Relaxed structures: Ag7Al

One point defect at a time was put into Ag7Al: Ag interstitial; H interstitial; B interstitial. The perfect cell has 24 atoms. Its lattice was held, and the atoms relaxed.

Ag7Al (P-1), relaxed in r2SCAN+D3(BJ):
{"group": "P-1", "cell": {"a": 4.966, "b": 4.968, "c": 5.712, "alpha": 73.11, "beta": 89.87, "gamma": 80.3}, "sites": [["Ag", "1a", 0, 0, 0], ["Ag", "2i", 0.2436, 0.5022, 0.3757], ["Ag", "2i", 0.2508, 0.5089, 0.8703], ["Ag", "2i", 0.4969, 0.9986, 0.2537], ["Al", "1b", 0, 0, 0.5]]}

A neutral Ag interstitial in Ag7Al (P-1), 24-atom cell, relaxed in r2SCAN:
25
Lattice="-0.8093 -5.193 5.5214 2.5533 4.638 5.488 -5.8243 4.96 0.0611" pbc="T T T"
Ag -3.369 1.277 2.097
Ag -0.857 0.288 2.561
Ag -4.001 3.841 3.302
Ag -1.64 2.564 4.009
Al -0.382 -1.265 4.445
Ag 0.812 1.17 4.713
Ag -4.404 1.455 4.743
Ag -0.178 5.967 4.854
Ag -2.104 0.186 5.435
Ag -2.525 4.835 5.508
Ag -3.238 9.492 5.598
Ag -4.166 -1.447 6.164
Ag 0.04 3.498 6.174
Ag -4.754 3.674 6.507
Ag -1.561 -2.468 6.634
Ag -2.458 2.376 6.931
Ag -3.345 7.11 7.017
Ag -0.254 0.892 7.275
Ag -4.934 1.064 7.505
Al -2.464 -0.225 8.21
Al -2.925 4.475 8.345
Ag -0.597 3.287 8.934
Ag 0.031 -1.47 8.952
Ag 1.355 1.225 9.284
Ag -3.315 2.091 9.606

A neutral Ag interstitial in Ag7Al (P-1), 24-atom cell, relaxed in PBEsol (doubtful: a reported test of magnetic order or of stability may not show what is said of it):
25
Lattice="-0.8027 -5.1513 5.4508 2.5372 4.6037 5.4213 -5.7532 4.9108 0.0549" pbc="T T T"
Ag -3.329 1.272 2.067
Ag -0.854 0.285 2.539
Ag -3.943 3.8 3.25
Ag -1.616 2.54 3.966
Al -0.365 -1.271 4.381
Ag 0.81 1.157 4.655
Ag -4.343 1.434 4.689
Ag -0.163 5.92 4.794
Ag -2.063 0.174 5.355
Ag -2.489 4.796 5.436
Ag -3.189 9.414 5.532
Ag -4.116 -1.434 6.068
Ag 0.043 3.475 6.098
Ag -4.698 3.642 6.426
Ag -1.542 -2.452 6.549
Ag -2.429 2.352 6.828
Ag -3.291 7.057 6.927
Ag -0.244 0.893 7.184
Ag -4.881 1.051 7.41
Al -2.427 -0.226 8.098
Al -2.863 4.433 8.235
Ag 0.034 -1.458 8.849
Ag -0.574 3.247 8.816
Ag 1.356 1.207 9.167
Ag -3.271 2.072 9.48

A neutral Ag interstitial in Ag7Al (P-1), 24-atom cell, relaxed in r2SCAN+D3(BJ):
25
Lattice="-0.8003 -5.1615 5.4662 2.5448 4.6105 5.4368 -5.7788 4.925 0.0531" pbc="T T T"
Ag -3.342 1.269 2.073
Ag -0.852 0.285 2.536
Ag -3.965 3.811 3.269
Ag -1.62 2.547 3.97
Al -0.377 -1.259 4.398
Ag 0.813 1.163 4.668
Ag -4.365 1.437 4.692
Ag -0.166 5.929 4.803
Ag -2.08 0.182 5.378
Ag -2.496 4.805 5.452
Ag -3.199 9.433 5.536
Ag -4.129 -1.44 6.096
Ag 0.05 3.477 6.114
Ag -4.71 3.646 6.43
Ag -1.544 -2.454 6.57
Ag -2.429 2.36 6.855
Ag -3.306 7.069 6.944
Ag -0.242 0.884 7.205
Ag -4.888 1.052 7.426
Al -2.437 -0.227 8.126
Al -2.894 4.444 8.259
Ag -0.583 3.265 8.845
Ag 0.043 -1.463 8.864
Ag 1.359 1.223 9.194
Ag -3.277 2.074 9.506

A neutral H interstitial in Ag7Al (P-1), 24-atom cell, relaxed in r2SCAN:
25
Lattice="-0.8093 -5.193 5.5214 2.5533 4.638 5.488 -5.8243 4.96 0.0611" pbc="T T T"
Ag -3.28 3.665 0.763
Ag -0.803 2.386 1.419
Ag -3.311 1.117 2.123
Ag -4.153 6.038 2.136
Al -0.816 -0.132 2.779
Ag -4.125 3.575 3.503
Ag -0.813 -2.651 4.114
Ag -1.632 2.223 4.147
H -0.987 4.151 4.242
Ag 0.852 0.986 4.806
Ag -4.167 1.021 4.853
Ag -1.611 -0.279 5.527
Ag -6.614 -0.228 5.594
Ag -2.474 4.667 5.618
Ag -4.912 3.392 6.288
Ag 0.132 3.371 6.278
Ag -2.434 2.123 6.953
Ag -3.25 7.056 6.956
Ag 0.044 0.815 7.589
Al -2.494 -0.341 8.184
Al -3.259 4.554 8.317
Ag 0.134 -1.652 8.958
Ag -0.764 3.285 8.98
Ag -3.25 2.008 9.679
Ag -0.764 0.76 10.351

A neutral H interstitial in Ag7Al (P-1), 24-atom cell, relaxed in PBEsol:
25
Lattice="-0.8027 -5.1513 5.4508 2.5372 4.6037 5.4213 -5.7532 4.9108 0.0549" pbc="T T T"
Ag -3.251 3.639 0.732
Ag -0.797 2.382 1.39
Ag -3.282 1.112 2.085
Ag -4.103 5.995 2.09
Al -0.805 -0.135 2.728
Ag -4.071 3.541 3.442
Ag -0.806 -2.634 4.066
Ag -1.616 2.212 4.078
H -0.814 4.023 4.426
Ag 0.845 0.976 4.74
Ag -4.111 1.009 4.787
Ag -1.598 -0.27 5.446
Ag -6.542 -0.234 5.509
Ag -2.436 4.634 5.512
Ag 0.122 3.35 6.175
Ag -4.854 3.369 6.193
Ag -2.406 2.109 6.851
Ag -3.207 7 6.858
Ag 0.047 0.819 7.485
Al -2.452 -0.351 8.099
Al -3.211 4.506 8.206
Ag 0.117 -1.635 8.835
Ag -0.743 3.255 8.855
Ag -3.216 1.982 9.544
Ag -0.752 0.754 10.208

A neutral H interstitial in Ag7Al (P-1), 24-atom cell, relaxed in r2SCAN+D3(BJ):
25
Lattice="-0.8003 -5.1615 5.4662 2.5448 4.6105 5.4368 -5.7788 4.925 0.0531" pbc="T T T"
Ag -3.254 3.643 0.75
Ag -0.793 2.375 1.404
Ag -3.285 1.109 2.096
Ag -4.116 6 2.108
Al -0.805 -0.133 2.748
Ag -4.088 3.549 3.462
Ag -0.804 -2.636 4.075
Ag -1.615 2.207 4.102
H -0.959 4.112 4.22
Ag -4.13 1.011 4.8
Ag 0.853 0.98 4.76
Ag -1.594 -0.277 5.471
Ag -6.561 -0.232 5.531
Ag -2.446 4.637 5.553
Ag 0.137 3.35 6.21
Ag -4.868 3.37 6.217
Ag -2.408 2.11 6.879
Ag -3.214 7.011 6.882
Ag 0.054 0.811 7.515
Al -2.465 -0.342 8.11
Al -3.223 4.521 8.231
Ag 0.14 -1.642 8.869
Ag -0.745 3.262 8.889
Ag -3.214 1.991 9.579
Ag -0.744 0.754 10.247

A neutral B interstitial in Ag7Al (P-1), 24-atom cell, relaxed in r2SCAN:
25
Lattice="-0.8093 -5.193 5.5214 2.5533 4.638 5.488 -5.8243 4.96 0.0611" pbc="T T T"
Ag -0.001 0.006 0.024
Ag -3.319 3.675 0.75
Ag -0.809 2.4 1.467
Ag -3.348 1.121 2.111
Ag -4.156 6.05 2.112
Al -0.782 -0.164 2.746
Ag -4.082 3.584 3.507
Ag -0.783 -2.645 4.138
Ag -1.678 2.09 4.141
B -0.91 4.138 4.33
Ag -4.196 0.999 4.84
Ag 0.833 0.979 4.793
Ag -1.624 -0.322 5.544
Ag -2.543 4.715 5.686
Ag 0.091 3.381 6.215
Ag -4.93 3.395 6.267
Ag -2.434 2.143 6.935
Ag -3.292 7.088 6.99
Ag 0.06 0.822 7.592
Al -2.542 -0.29 8.076
Al -3.238 4.518 8.354
Ag 0.208 -1.662 8.937
Ag -0.717 3.296 8.954
Ag -3.22 1.994 9.68
Ag -0.704 0.83 10.388

A neutral B interstitial in Ag7Al (P-1), 24-atom cell, relaxed in PBEsol:
25
Lattice="-0.8027 -5.1513 5.4508 2.5372 4.6037 5.4213 -5.7532 4.9108 0.0549" pbc="T T T"
Ag -0.006 0.005 0.023
Ag -3.281 3.641 0.732
Ag -0.793 2.395 1.444
Ag -3.3 1.105 2.074
Ag -4.1 5.998 2.074
Al -0.771 -0.158 2.718
Ag -4.036 3.544 3.455
Ag -0.78 -2.626 4.087
Ag -1.66 2.089 4.086
B -0.856 4.09 4.302
Ag 0.829 0.976 4.736
Ag -4.142 0.983 4.776
Ag -1.607 -0.308 5.469
Ag -2.5 4.671 5.59
Ag 0.103 3.338 6.152
Ag -4.871 3.366 6.174
Ag -2.4 2.132 6.843
Ag -3.231 7.023 6.896
Ag 0.063 0.81 7.501
Al -2.518 -0.289 7.981
Al -3.186 4.485 8.238
Ag 0.214 -1.659 8.821
Ag -0.702 3.261 8.848
Ag -3.173 1.962 9.556
Ag -0.684 0.813 10.256

A neutral B interstitial in Ag7Al (P-1), 24-atom cell, relaxed in r2SCAN+D3(BJ):
25
Lattice="-0.8003 -5.1615 5.4662 2.5448 4.6105 5.4368 -5.7788 4.925 0.0531" pbc="T T T"
Ag -0.004 0.007 0.024
Ag -3.294 3.65 0.736
Ag -0.8 2.392 1.455
Ag -3.318 1.109 2.083
Ag -4.122 6.009 2.084
Al -0.774 -0.163 2.721
Ag -4.046 3.557 3.466
Ag -0.774 -2.63 4.098
Ag -1.664 2.077 4.099
B -0.888 4.108 4.284
Ag 0.831 0.976 4.747
Ag -4.158 0.988 4.789
Ag -1.607 -0.319 5.486
Ag -2.517 4.686 5.622
Ag -4.886 3.372 6.195
Ag 0.102 3.355 6.159
Ag -2.408 2.134 6.863
Ag -3.253 7.041 6.916
Ag 0.068 0.813 7.52
Al -2.521 -0.284 7.994
Al -3.199 4.489 8.267
Ag 0.224 -1.657 8.848
Ag -0.699 3.272 8.866
Ag -3.181 1.972 9.582
Ag -0.682 0.821 10.285
